Relaxed structures: Sc4CoCu3

Films of Sc4CoCu3 with (110) faces were cut to different thicknesses. Each has the bulk's composition, and bare surfaces. The in-plane lattice was held at the bulk's, and all atoms relaxed.

The (110) surface of Sc4CoCu3 (P4/mmm), 4.5 Å film, spin-polarized, relaxed in PBEsol:
16
Lattice="12.8564 0 0 0 4.4681 0 0 0 15.2341" pbc="T T F"
Sc 4.797 2.234 6.415
Sc 8.06 2.234 6.415
Sc 1.472 2.234 6.463
Sc 11.385 2.234 6.463
Cu 3.197 0 6.836
Cu 6.428 0 6.839
Cu 9.659 0 6.836
Co 0 0 6.856
Co 0 2.234 8.378
Cu 3.197 2.234 8.398
Cu 6.428 2.234 8.395
Cu 9.659 2.234 8.398
Sc 1.472 0 8.771
Sc 4.797 0 8.819
Sc 8.06 0 8.819
Sc 11.385 0 8.771

The (110) surface of Sc4CoCu3 (P4/mmm), 4.5 Å film, spin-polarized, relaxed in r2SCAN (doubtful):
16
Lattice="12.8781 0 0 0 4.5462 0 0 0 15.2341" pbc="T T F"
Sc 1.476 2.273 6.433
Sc 4.804 2.273 6.427
Sc 8.074 2.273 6.427
Sc 11.402 2.273 6.433
Co 0 0 6.774
Cu 3.173 0 6.82
Cu 6.439 0 6.807
Cu 9.705 0 6.82
Cu 3.173 2.273 8.414
Cu 6.439 2.273 8.427
Cu 9.705 2.273 8.414
Co 0 2.273 8.46
Sc 1.476 0 8.801
Sc 4.804 0 8.807
Sc 8.074 0 8.807
Sc 11.402 0 8.801

The (110) surface of Sc4CoCu3 (P4/mmm), 6.7 Å film, spin-polarized, relaxed in PBEsol:
24
Lattice="12.8564 0 0 0 4.4681 0 0 0 17.4682" pbc="T T F"
Sc 1.474 2.234 6.514
Sc 4.797 2.234 6.463
Sc 8.06 2.234 6.463
Sc 11.383 2.234 6.514
Cu 3.155 0 6.699
Cu 6.428 0 6.695
Cu 9.702 0 6.699
Co 0 0 6.77
Sc 1.481 0 8.734
Sc 4.8 0 8.734
Sc 8.057 0 8.734
Sc 11.376 0 8.734
Co 0 2.234 8.734
Cu 3.198 2.234 8.734
Cu 6.428 2.234 8.734
Cu 9.658 2.234 8.734
Co 0 0 10.699
Cu 3.155 0 10.769
Cu 6.428 0 10.773
Cu 9.702 0 10.769
Sc 1.474 2.234 10.954
Sc 4.797 2.234 11.005
Sc 8.06 2.234 11.005
Sc 11.383 2.234 10.954

The (110) surface of Sc4CoCu3 (P4/mmm), 6.7 Å film, spin-polarized, relaxed in r2SCAN (doubtful):
24
Lattice="12.8781 0 0 0 4.5462 0 0 0 17.4682" pbc="T T F"
Sc 4.835 2.273 6.439
Sc 8.044 2.273 6.439
Sc 1.536 2.273 6.48
Sc 11.342 2.273 6.48
Co 0 0 6.657
Cu 3.179 0 6.675
Cu 6.439 0 6.659
Cu 9.699 0 6.675
Sc 1.513 0 8.734
Sc 4.819 0 8.734
Sc 8.06 0 8.734
Sc 11.366 0 8.734
Co 0 2.273 8.734
Cu 3.201 2.273 8.734
Cu 6.439 2.273 8.734
Cu 9.677 2.273 8.734
Co 0 0 10.811
Cu 3.179 0 10.793
Cu 6.439 0 10.809
Cu 9.699 0 10.793
Sc 1.536 2.273 10.988
Sc 4.835 2.273 11.029
Sc 8.044 2.273 11.029
Sc 11.342 2.273 10.988

The (110) surface of Sc4CoCu3 (P4/mmm), 8.9 Å film, spin-polarized, relaxed in PBEsol:
32
Lattice="12.8564 0 0 0 4.4681 0 0 0 19.7023" pbc="T T F"
Sc 4.799 2.234 6.355
Sc 8.057 2.234 6.355
Sc 1.464 2.234 6.504
Sc 11.392 2.234 6.504
Cu 6.428 0 6.693
Cu 3.168 0 6.754
Cu 9.689 0 6.754
Co 0 0 6.865
Cu 6.428 2.234 8.429
Cu 3.242 2.234 8.484
Cu 9.614 2.234 8.484
Co 0 2.234 8.676
Sc 1.511 0 8.795
Sc 4.823 0 8.764
Sc 8.033 0 8.764
Sc 11.346 0 8.795
Sc 1.511 2.234 10.908
Sc 4.823 2.234 10.938
Sc 8.033 2.234 10.938
Sc 11.346 2.234 10.908
Co 0 0 11.027
Cu 3.242 0 11.218
Cu 9.614 0 11.218
Cu 6.428 0 11.273
Co 0 2.234 12.837
Cu 3.168 2.234 12.948
Cu 9.689 2.234 12.948
Cu 6.428 2.234 13.009
Sc 1.464 0 13.198
Sc 11.392 0 13.198
Sc 4.799 0 13.347
Sc 8.057 0 13.347

The (110) surface of Sc4CoCu3 (P4/mmm), 8.9 Å film, spin-polarized, relaxed in r2SCAN (doubtful):
32
Lattice="12.8781 0 0 0 4.5462 0 0 0 19.7023" pbc="T T F"
Sc 4.818 2.273 6.345
Sc 8.06 2.273 6.345
Sc 1.521 2.273 6.44
Sc 11.357 2.273 6.44
Co 0 0 6.689
Cu 3.184 0 6.701
Cu 6.439 0 6.663
Cu 9.694 0 6.701
Cu 6.439 2.273 8.442
Cu 3.223 2.273 8.488
Cu 9.655 2.273 8.488
Co 0 2.273 8.662
Sc 1.533 0 8.761
Sc 4.833 0 8.753
Sc 8.045 0 8.753
Sc 11.346 0 8.761
Sc 1.533 2.273 10.941
Sc 4.833 2.273 10.95
Sc 8.045 2.273 10.95
Sc 11.346 2.273 10.941
Co 0 0 11.04
Cu 3.223 0 11.214
Cu 9.655 0 11.214
Cu 6.439 0 11.26
Co 0 2.273 13.013
Cu 3.184 2.273 13.001
Cu 6.439 2.273 13.039
Cu 9.694 2.273 13.001
Sc 1.521 0 13.262
Sc 11.357 0 13.262
Sc 4.818 0 13.358
Sc 8.06 0 13.358

The (110) surface of Sc4CoCu3 (P4/mmm), 11.2 Å film, spin-polarized, relaxed in PBEsol:
40
Lattice="12.8564 0 0 0 4.4681 0 0 0 21.9363" pbc="T T F"
Sc 4.787 2.234 6.408
Sc 8.069 2.234 6.408
Sc 1.467 2.234 6.522
Sc 11.389 2.234 6.522
Cu 3.145 0 6.739
Cu 6.428 0 6.703
Cu 9.711 0 6.739
Co 0 0 6.854
Cu 3.205 2.234 8.602
Cu 6.428 2.234 8.551
Cu 9.651 2.234 8.602
Sc 4.8 0 8.746
Sc 8.056 0 8.746
Co 0 2.234 8.741
Sc 1.498 0 8.79
Sc 11.358 0 8.79
Co 0 0 10.968
Cu 3.207 0 10.968
Cu 6.428 0 10.968
Cu 9.649 0 10.968
Sc 1.518 2.234 10.968
Sc 4.813 2.234 10.968
Sc 8.044 2.234 10.968
Sc 11.338 2.234 10.968
Sc 1.498 0 13.147
Sc 11.358 0 13.147
Sc 4.8 0 13.191
Sc 8.056 0 13.191
Co 0 2.234 13.195
Cu 3.205 2.234 13.334
Cu 9.651 2.234 13.334
Cu 6.428 2.234 13.385
Co 0 0 15.082
Cu 3.145 0 15.198
Cu 6.428 0 15.234
Cu 9.711 0 15.198
Sc 1.467 2.234 15.415
Sc 11.389 2.234 15.415
Sc 4.787 2.234 15.529
Sc 8.069 2.234 15.529

The (110) surface of Sc4CoCu3 (P4/mmm), 11.2 Å film, spin-polarized, relaxed in r2SCAN (doubtful):
40
Lattice="12.8781 0 0 0 4.5462 0 0 0 21.9363" pbc="T T F"
Sc 1.526 2.273 6.428
Sc 4.816 2.273 6.376
Sc 8.062 2.273 6.376
Sc 11.352 2.273 6.428
Co 0 0 6.651
Cu 3.174 0 6.666
Cu 6.439 0 6.654
Cu 9.704 0 6.666
Cu 3.196 2.273 8.57
Cu 6.439 2.273 8.554
Cu 9.682 2.273 8.57
Sc 1.52 0 8.726
Sc 4.811 0 8.722
Sc 8.067 0 8.722
Sc 11.359 0 8.726
Co 0 2.273 8.668
Co 0 0 10.968
Cu 3.178 0 10.968
Cu 6.439 0 10.968
Cu 9.7 0 10.968
Sc 1.535 2.273 10.968
Sc 4.825 2.273 10.968
Sc 8.053 2.273 10.968
Sc 11.343 2.273 10.968
Sc 1.52 0 13.21
Sc 4.811 0 13.215
Sc 8.067 0 13.215
Sc 11.359 0 13.21
Co 0 2.273 13.269
Cu 3.196 2.273 13.366
Cu 6.439 2.273 13.383
Cu 9.682 2.273 13.366
Co 0 0 15.286
Cu 3.174 0 15.27
Cu 6.439 0 15.282
Cu 9.704 0 15.27
Sc 1.526 2.273 15.509
Sc 11.352 2.273 15.509
Sc 4.816 2.273 15.56
Sc 8.062 2.273 15.56
